Relaxed structures: HfCrN

A uniaxial stress strained HfCrN along [001]. Positive strain is tensile. Indices refer to the conventional cell of the ordered crystal (P4/nmm). The atoms and the rest of the lattice relaxed, so that the only stress is the imposed one.

HfCrN (P4/nmm), relaxed in r2SCAN (our DFT code):
{"group": "P4/nmm", "origin": 2, "cell": {"a": 3.103, "c": 7.367}, "sites": [["Cr", "2c", 0.25, 0.25, 0.925], ["Hf", "2c", 0.25, 0.25, 0.3296], ["N", "2c", 0.25, 0.25, 0.642]]}

HfCrN (P4/nmm), relaxed in BLYP (VASP):
{"group": "P4/nmm", "origin": 2, "cell": {"a": 3.146, "c": 7.485}, "sites": [["Cr", "2c", 0.25, 0.25, 0.9264], ["Hf", "2c", 0.25, 0.25, 0.3314], ["N", "2c", 0.25, 0.25, 0.643]]}

HfCrN (P4/nmm), relaxed in rMS-RPBEl (VASP):
{"group": "P4/nmm", "origin": 2, "cell": {"a": 3.098, "c": 7.362}, "sites": [["Cr", "2c", 0.25, 0.25, 0.9257], ["Hf", "2c", 0.25, 0.25, 0.3305], ["N", "2c", 0.25, 0.25, 0.6416]]}

HfCrN (P4/nmm), relaxed in r2SCAN+rVV10 (our DFT code):
{"group": "P4/nmm", "origin": 2, "cell": {"a": 3.097, "c": 7.34}, "sites": [["Cr", "2c", 0.25, 0.25, 0.9249], ["Hf", "2c", 0.25, 0.25, 0.3298], ["N", "2c", 0.25, 0.25, 0.642]]}

HfCrN (P4/nmm), relaxed in HSE06 (our DFT code):
{"group": "P4/nmm", "origin": 2, "cell": {"a": 3.092, "c": 7.369}, "sites": [["Cr", "2c", 0.25, 0.25, 0.9266], ["Hf", "2c", 0.25, 0.25, 0.3298], ["N", "2c", 0.25, 0.25, 0.6416]]}

HfCrN (P4/nmm), -1% uniaxial strain along [001], relaxed in r2SCAN (our DFT code):
{"group": "P4/nmm", "origin": 2, "cell": {"a": 3.109, "c": 7.293}, "sites": [["Cr", "2c", 0.25, 0.25, 0.925], ["Hf", "2c", 0.25, 0.25, 0.3302], ["N", "2c", 0.25, 0.25, 0.6423]]}

HfCrN (P4/nmm), -1% uniaxial strain along [001], relaxed in PBEsol (our DFT code):
{"group": "P4/nmm", "origin": 2, "cell": {"a": 3.104, "c": 7.192}, "sites": [["Cr", "2c", 0.25, 0.25, 0.9247], ["Hf", "2c", 0.25, 0.25, 0.3334], ["N", "2c", 0.25, 0.25, 0.645]]}

HfCrN (P4/nmm), -1% uniaxial strain along [001], relaxed in rMS-RPBEl (VASP):
{"group": "P4/nmm", "origin": 2, "cell": {"a": 3.105, "c": 7.288}, "sites": [["Cr", "2c", 0.25, 0.25, 0.9258], ["Hf", "2c", 0.25, 0.25, 0.3312], ["N", "2c", 0.25, 0.25, 0.6419]]}

HfCrN (P4/nmm), -1% uniaxial strain along [001], relaxed in r2SCAN+rVV10 (our DFT code):
{"group": "P4/nmm", "origin": 2, "cell": {"a": 3.104, "c": 7.266}, "sites": [["Cr", "2c", 0.25, 0.25, 0.925], ["Hf", "2c", 0.25, 0.25, 0.3303], ["N", "2c", 0.25, 0.25, 0.6423]]}

HfCrN (P4/nmm), -1% uniaxial strain along [001], relaxed in HSE06 (our DFT code):
{"group": "P4/nmm", "origin": 2, "cell": {"a": 3.097, "c": 7.295}, "sites": [["Cr", "2c", 0.25, 0.25, 0.9265], ["Hf", "2c", 0.25, 0.25, 0.3301], ["N", "2c", 0.25, 0.25, 0.6416]]}

HfCrN (P4/nmm), +1% uniaxial strain along [001], relaxed in r2SCAN (our DFT code):
{"group": "P4/nmm", "origin": 2, "cell": {"a": 3.097, "c": 7.44}, "sites": [["Cr", "2c", 0.25, 0.25, 0.925], ["Hf", "2c", 0.25, 0.25, 0.329], ["N", "2c", 0.25, 0.25, 0.6418]]}

HfCrN (P4/nmm), +1% uniaxial strain along [001], relaxed in PBEsol (our DFT code):
{"group": "P4/nmm", "origin": 2, "cell": {"a": 3.091, "c": 7.337}, "sites": [["Cr", "2c", 0.25, 0.25, 0.9245], ["Hf", "2c", 0.25, 0.25, 0.3322], ["N", "2c", 0.25, 0.25, 0.6444]]}

HfCrN (P4/nmm), +1% uniaxial strain along [001], relaxed in rMS-RPBEl (VASP):
{"group": "P4/nmm", "origin": 2, "cell": {"a": 3.092, "c": 7.436}, "sites": [["Cr", "2c", 0.25, 0.25, 0.9257], ["Hf", "2c", 0.25, 0.25, 0.3297], ["N", "2c", 0.25, 0.25, 0.6414]]}

HfCrN (P4/nmm), +1% uniaxial strain along [001], relaxed in r2SCAN+rVV10 (our DFT code):
{"group": "P4/nmm", "origin": 2, "cell": {"a": 3.091, "c": 7.413}, "sites": [["Cr", "2c", 0.25, 0.25, 0.9249], ["Hf", "2c", 0.25, 0.25, 0.3292], ["N", "2c", 0.25, 0.25, 0.6417]]}

HfCrN (P4/nmm), +1% uniaxial strain along [001], relaxed in HSE06 (our DFT code):
{"group": "P4/nmm", "origin": 2, "cell": {"a": 3.087, "c": 7.442}, "sites": [["Cr", "2c", 0.25, 0.25, 0.9267], ["Hf", "2c", 0.25, 0.25, 0.3295], ["N", "2c", 0.25, 0.25, 0.6415]]}

HfCrN (P4/nmm), +2% uniaxial strain along [001], relaxed in r2SCAN (our DFT code):
{"group": "P4/nmm", "origin": 2, "cell": {"a": 3.091, "c": 7.514}, "sites": [["Cr", "2c", 0.25, 0.25, 0.9251], ["Hf", "2c", 0.25, 0.25, 0.3284], ["N", "2c", 0.25, 0.25, 0.6418]]}

HfCrN (P4/nmm), +2% uniaxial strain along [001], relaxed in PBEsol (our DFT code):
{"group": "P4/nmm", "origin": 2, "cell": {"a": 3.085, "c": 7.41}, "sites": [["Cr", "2c", 0.25, 0.25, 0.9245], ["Hf", "2c", 0.25, 0.25, 0.3316], ["N", "2c", 0.25, 0.25, 0.6442]]}

HfCrN (P4/nmm), +2% uniaxial strain along [001], relaxed in BLYP (VASP):
{"group": "P4/nmm", "origin": 2, "cell": {"a": 3.133, "c": 7.635}, "sites": [["Cr", "2c", 0.25, 0.25, 0.9265], ["Hf", "2c", 0.25, 0.25, 0.3295], ["N", "2c", 0.25, 0.25, 0.6428]]}

HfCrN (P4/nmm), +2% uniaxial strain along [001], relaxed in rMS-RPBEl (VASP):
{"group": "P4/nmm", "origin": 2, "cell": {"a": 3.086, "c": 7.509}, "sites": [["Cr", "2c", 0.25, 0.25, 0.9258], ["Hf", "2c", 0.25, 0.25, 0.329], ["N", "2c", 0.25, 0.25, 0.6413]]}

HfCrN (P4/nmm), +2% uniaxial strain along [001], relaxed in r2SCAN+rVV10 (our DFT code):
{"group": "P4/nmm", "origin": 2, "cell": {"a": 3.086, "c": 7.486}, "sites": [["Cr", "2c", 0.25, 0.25, 0.925], ["Hf", "2c", 0.25, 0.25, 0.3286], ["N", "2c", 0.25, 0.25, 0.6416]]}

HfCrN (P4/nmm), +2% uniaxial strain along [001], relaxed in HSE06 (our DFT code):
{"group": "P4/nmm", "origin": 2, "cell": {"a": 3.082, "c": 7.516}, "sites": [["Cr", "2c", 0.25, 0.25, 0.9269], ["Hf", "2c", 0.25, 0.25, 0.329], ["N", "2c", 0.25, 0.25, 0.6416]]}

HfCrN (P4/nmm), +2% uniaxial strain along [001], other dimensions held, relaxed in r2SCAN (our DFT code):
{"group": "P4/nmm", "origin": 2, "cell": {"a": 3.103, "c": 7.514}, "sites": [["Cr", "2c", 0.25, 0.25, 0.9251], ["Hf", "2c", 0.25, 0.25, 0.3286], ["N", "2c", 0.25, 0.25, 0.6419]]}

HfCrN (P4/nmm), +2% uniaxial strain along [001], other dimensions held, relaxed in PBEsol (our DFT code):
{"group": "P4/nmm", "origin": 2, "cell": {"a": 3.097, "c": 7.41}, "sites": [["Cr", "2c", 0.25, 0.25, 0.9245], ["Hf", "2c", 0.25, 0.25, 0.3319], ["N", "2c", 0.25, 0.25, 0.6444]]}

HfCrN (P4/nmm), +2% uniaxial strain along [001], other dimensions held, relaxed in rMS-RPBEl (VASP):
{"group": "P4/nmm", "origin": 2, "cell": {"a": 3.098, "c": 7.509}, "sites": [["Cr", "2c", 0.25, 0.25, 0.9258], ["Hf", "2c", 0.25, 0.25, 0.3293], ["N", "2c", 0.25, 0.25, 0.6414]]}

HfCrN (P4/nmm), +2% uniaxial strain along [001], other dimensions held, relaxed in r2SCAN+rVV10 (our DFT code):
{"group": "P4/nmm", "origin": 2, "cell": {"a": 3.097, "c": 7.486}, "sites": [["Cr", "2c", 0.25, 0.25, 0.925], ["Hf", "2c", 0.25, 0.25, 0.3289], ["N", "2c", 0.25, 0.25, 0.6417]]}

HfCrN (P4/nmm), +2% uniaxial strain along [001], other dimensions held, relaxed in HSE06 (our DFT code):
{"group": "P4/nmm", "origin": 2, "cell": {"a": 3.092, "c": 7.516}, "sites": [["Cr", "2c", 0.25, 0.25, 0.9269], ["Hf", "2c", 0.25, 0.25, 0.3292], ["N", "2c", 0.25, 0.25, 0.6416]]}
